Relaxed structures: Cu2MnGeSe4

One point defect at a time was put into Cu2MnGeSe4: Ge vacancy; F interstitial. The perfect cell has 32 atoms. Its lattice was held, and the atoms relaxed.

Cu2MnGeSe4 (Pmn21), spin-polarized, relaxed in r2SCAN+rVV10:
{"group": "Pmn2_1", "cell": {"a": 7.942, "b": 6.795, "c": 6.525}, "sites": [["Cu", "4b", 0.2488, 0.1736, 0.0004], ["Ge", "2a", 0, 0.671, 0.993], ["Mn", "2a", 0, 0.3418, 0.4928], ["Se", "2a", 0, 0.3369, 0.8802], ["Se", "2a", 0, 0.6888, 0.3603], ["Se", "4b", 0.2414, 0.8429, 0.8658]]}

A neutral Ge vacancy in Cu2MnGeSe4 (Pmn21), 32-atom cell, spin-polarized, relaxed in r2SCAN:
31
Lattice="0 6.8338 6.5498 0 -6.8338 6.5498 7.9819 0 6.5498" pbc="T T T"
Cu 2.017 1.14 3.205
Mn 0 -2.439 3.318
Se 2.048 -1.1 4.177
Se 0 2.153 4.16
Cu 1.89 -1.184 6.626
Cu 5.934 -1.105 6.583
Ge 0 2.289 6.569
Mn 4.075 2.259 6.632
Se 0 -2.398 7.318
Se 0 4.585 7.325
Se 1.944 -5.74 7.426
Se 1.936 1.105 7.417
Se 6.038 1.094 7.426
Se 3.961 -2.173 7.453
Mn 0 -2.302 9.733
Cu 5.965 1.14 9.755
Cu 1.93 1.248 9.826
Ge 3.991 -2.248 9.876
Ge 3.991 4.586 9.876
Se 3.992 -4.541 10.623
Se 3.989 2.293 10.623
Se 2.061 -1.067 10.696
Se 5.933 -1.1 10.727
Se 5.921 5.767 10.696
Se 0 2.166 10.777
Cu 2.048 -1.105 13.133
Cu 6.092 -1.184 13.176
Mn 3.907 2.259 13.181
Se 4.021 -2.173 14.002
Se 6.046 1.105 13.967
Cu 6.052 1.248 16.376

A neutral Ge vacancy in Cu2MnGeSe4 (Pmn21), 32-atom cell, spin-polarized, relaxed in PBEsol:
31
Lattice="0 6.7577 6.4892 0 -6.7577 6.4892 7.8921 0 6.4892" pbc="T T T"
Cu 1.993 1.112 3.191
Mn 0 -2.424 3.264
Se 0 2.183 4.046
Se 1.965 -1.102 4.144
Cu 5.868 -1.095 6.511
Ge 0 2.274 6.487
Cu 1.87 -1.189 6.565
Mn 3.991 2.238 6.553
Se 2.006 -5.65 7.349
Se 0 -2.39 7.311
Se 3.917 -2.187 7.34
Se 1.96 1.08 7.347
Se 5.886 1.107 7.349
Se 0 4.584 7.289
Mn 0 -2.236 9.657
Cu 5.899 1.112 9.681
Cu 1.896 1.255 9.731
Ge 3.944 -2.238 9.788
Ge 3.948 4.519 9.788
Se 3.946 -4.543 10.567
Se 5.927 -1.102 10.633
Se 1.993 -1.026 10.596
Se 3.946 2.215 10.567
Se 5.899 5.732 10.596
Se 0 2.193 10.725
Cu 2.024 -1.095 13
Mn 3.901 2.238 13.042
Cu 6.022 -1.189 13.054
Se 3.975 -2.187 13.829
Se 5.933 1.08 13.837
Cu 5.996 1.255 16.22

A neutral Ge vacancy in Cu2MnGeSe4 (Pmn21), 32-atom cell, spin-polarized, relaxed in r2SCAN+rVV10:
31
Lattice="0 6.7947 6.5245 0 -6.7947 6.5245 7.9425 0 6.5245" pbc="T T T"
Cu 2.005 1.135 3.18
Mn 0 -2.432 3.311
Se 0 2.139 4.145
Se 2.034 -1.09 4.162
Ge 0 2.281 6.546
Cu 1.869 -1.184 6.597
Cu 5.904 -1.089 6.559
Mn 4.058 2.239 6.606
Se 0 -2.432 7.28
Se 0 4.574 7.306
Se 1.894 -5.681 7.382
Se 3.942 -2.159 7.418
Se 1.927 1.091 7.396
Se 6.048 1.114 7.382
Mn 0 -2.292 9.688
Cu 5.938 1.135 9.705
Ge 3.971 -2.235 9.836
Cu 1.915 1.246 9.794
Ge 3.972 4.559 9.836
Se 3.968 -4.524 10.582
Se 3.975 2.271 10.582
Se 2.044 -1.058 10.656
Se 5.909 -1.09 10.687
Se 5.899 5.737 10.656
Se 0 2.152 10.774
Cu 6.074 -1.184 13.122
Cu 2.038 -1.089 13.083
Mn 3.885 2.239 13.131
Se 4.001 -2.159 13.943
Se 6.016 1.091 13.921
Cu 6.027 1.246 16.318

A neutral F interstitial in Cu2MnGeSe4 (Pmn21), 32-atom cell, spin-polarized, relaxed in r2SCAN:
33
Lattice="0 6.8338 6.5498 0 -6.8338 6.5498 7.9819 0 6.5498" pbc="T T T"
Cu 2.032 1.28 3.327
Mn 0.061 -2.307 3.362
Se 0.061 2.375 4.147
Se 2.082 -1.008 4.174
Ge 0.061 -4.59 6.579
Cu 2.02 -1.142 6.575
Ge 0.061 2.318 6.578
Mn 4.085 2.397 6.579
Cu 6.03 -1.155 6.663
Se 0.061 -2.352 7.298
Se 2.018 1.155 7.37
Se 0.061 4.58 7.377
Se 1.988 -5.716 7.464
Se 4.014 -2.095 7.522
Se 6.115 1.118 7.464
F 0.061 -0.293 9.118
Mn 0.061 -2.035 9.842
Cu 2.027 1.117 9.794
Ge 4.111 -2.233 9.921
Cu 6.071 1.28 9.877
Ge 3.992 4.601 9.921
Se 4.11 -4.53 10.598
Se 3.994 2.304 10.598
Se 6.022 -1.008 10.724
Se 0.061 2.167 10.748
Se 2.262 -1.078 10.841
Se 5.841 5.756 10.841
Cu 6.083 -1.142 13.125
Mn 4.018 2.397 13.128
Cu 2.073 -1.155 13.213
Se 6.086 1.155 13.919
Se 4.089 -2.095 14.071
Cu 6.076 1.117 16.343

A neutral F interstitial in Cu2MnGeSe4 (Pmn21), 32-atom cell, spin-polarized, relaxed in PBEsol:
33
Lattice="0 6.7577 6.4892 0 -6.7577 6.4892 7.8921 0 6.4892" pbc="T T T"
Mn 0.06 -2.278 3.347
Cu 1.994 1.278 3.283
Se 2.027 -0.975 4.143
Se 0.06 2.419 4.064
Ge 0.06 -4.574 6.507
Cu 1.998 -1.14 6.513
Ge 0.06 2.31 6.529
Mn 4.031 2.359 6.531
Cu 5.963 -1.161 6.59
Se 0.06 -2.329 7.247
Se 2.027 1.125 7.32
Se 2.01 -5.673 7.395
Se 3.968 -2.099 7.421
Se 6.002 1.085 7.395
Se 0.06 4.566 7.359
F 0.06 -0.328 8.988
Mn 0.06 -2.004 9.724
Cu 2.049 1.151 9.72
Ge 4.061 -2.209 9.832
Cu 6.019 1.278 9.773
Ge 3.951 4.549 9.832
Se 4.033 -4.498 10.548
Se 3.979 2.26 10.548
Se 5.985 -0.975 10.632
Se 0.06 2.146 10.602
Se 2.175 -1.053 10.728
Se 5.837 5.705 10.728
Cu 6.014 -1.14 13.002
Mn 3.981 2.359 13.02
Cu 2.049 -1.161 13.079
Se 5.985 1.125 13.809
Se 4.044 -2.099 13.91
Cu 5.963 1.151 16.209

A neutral F interstitial in Cu2MnGeSe4 (Pmn21), 32-atom cell, spin-polarized, relaxed in r2SCAN+rVV10:
33
Lattice="0 6.7947 6.5245 0 -6.7947 6.5245 7.9425 0 6.5245" pbc="T T T"
Cu 2.021 1.277 3.313
Mn 0.06 -2.296 3.353
Se 0.06 2.369 4.13
Se 2.068 -0.996 4.161
Cu 2.006 -1.138 6.549
Ge 0.06 -4.572 6.553
Cu 6.003 -1.154 6.636
Ge 0.06 2.304 6.555
Mn 4.069 2.386 6.552
Se 0.06 -2.342 7.274
Se 2.013 1.147 7.341
Se 1.983 -5.689 7.439
Se 6.08 1.106 7.439
Se 0.06 4.556 7.356
Se 3.992 -2.079 7.492
F 0.06 -0.287 9.07
Mn 0.06 -2.021 9.803
Cu 2.021 1.114 9.751
Cu 6.043 1.277 9.837
Ge 4.091 -2.221 9.883
Ge 3.972 4.574 9.883
Se 4.089 -4.509 10.559
Se 3.974 2.285 10.559
Se 5.995 -0.996 10.685
Se 0.06 2.148 10.705
Se 2.244 -1.069 10.8
Se 5.819 5.725 10.8
Cu 6.057 -1.138 13.073
Mn 3.994 2.386 13.076
Cu 2.061 -1.154 13.16
Se 6.05 1.147 13.865
Se 4.071 -2.079 14.017
Cu 6.042 1.114 16.275
